Relaxed structures: TiAu4

Films of TiAu4 with (110) faces were cut to different thicknesses. Each has the bulk's composition, and bare surfaces. Indices refer to the conventional cell of the ordered crystal (I4/m). On the cubic axes of the simpler crystal in which Ti and Au aren't told apart, (110) is of the type {210}. The in-plane lattice was held at the bulk's, and all atoms relaxed.

The (110) surface of TiAu4 (I4/m), 4.6 Å film, relaxed in r2SCAN (VASP):
5
Lattice="5.0284 0.0044 0 -1.5819 3.657 0 0 0 16.6501" pbc="T T F"
Au 2.789 3.377 6.634
Au 1.788 0.773 7.298
Ti -0.791 1.829 8.325
Au 1.659 2.888 9.352
Au 0.657 0.284 10.016

The (110) surface of TiAu4 (I4/m), 4.6 Å film, relaxed in PBEsol (GPAW):
5
Lattice="5.0007 0.0009 0 -1.5757 3.6427 0 0 0 16.6501" pbc="T T F"
Au 2.745 3.35 6.643
Au 1.757 0.76 7.318
Ti -0.788 1.821 8.325
Au 1.668 2.884 9.332
Au 0.68 0.294 10.007

The (110) surface of TiAu4 (I4/m), 9.1 Å film, relaxed in r2SCAN (VASP):
10
Lattice="5.0284 0.0044 0 -1.5819 3.657 0 0 0 21.2191" pbc="T T F"
Au 2.816 3.389 6.546
Au 1.787 0.773 7.343
Ti -0.703 1.867 8.221
Au 1.777 2.939 9.199
Au 0.807 0.349 10.113
Au 3.431 1.484 11.106
Au 0.879 2.551 12.02
Ti 3.358 3.623 12.998
Au 2.45 1.06 13.876
Au -0.161 2.101 14.673

The (110) surface of TiAu4 (I4/m), 9.1 Å film, relaxed in PBEsol (GPAW):
10
Lattice="5.0007 0.0009 0 -1.5757 3.6427 0 0 0 21.2191" pbc="T T F"
Au 2.762 3.357 6.57
Au 1.748 0.756 7.373
Ti -0.721 1.85 8.246
Au 1.756 2.922 9.212
Au 0.804 0.348 10.124
Au 3.409 1.475 11.095
Au 0.881 2.543 12.007
Ti 3.358 3.615 12.973
Au 2.464 1.066 13.846
Au -0.125 2.108 14.649

The (110) surface of TiAu4 (I4/m), 13.7 Å film, relaxed in r2SCAN (VASP):
15
Lattice="5.0284 0.0044 0 -1.5819 3.657 0 0 0 25.7881" pbc="T T F"
Au 2.802 3.383 6.519
Au 1.775 0.768 7.327
Ti -0.71 1.864 8.19
Au 1.767 2.935 9.184
Au 0.815 0.353 10.083
Au 3.45 1.492 11.038
Au 0.886 2.554 12.038
Ti 0 0 12.894
Au 2.561 1.108 13.75
Au -0.004 2.169 14.75
Au 2.631 3.309 15.705
Au 1.679 0.726 16.604
Ti 4.156 1.798 17.598
Au 1.672 2.894 18.461
Au 0.644 0.279 19.269

The (110) surface of TiAu4 (I4/m), 13.7 Å film, relaxed in PBEsol (GPAW):
15
Lattice="5.0007 0.0009 0 -1.5757 3.6427 0 0 0 25.7881" pbc="T T F"
Au 2.76 3.356 6.557
Au 1.749 0.756 7.365
Ti -0.72 1.851 8.224
Au 1.754 2.921 9.21
Au 0.814 0.352 10.105
Au 3.423 1.481 11.052
Au 0.882 2.544 12.035
Ti 0 0 12.894
Au 2.543 1.1 13.753
Au 0.002 2.163 14.736
Au 2.611 3.292 15.683
Au 1.671 0.723 16.578
Ti 4.145 1.793 17.564
Au 1.676 2.887 18.424
Au 0.665 0.288 19.231
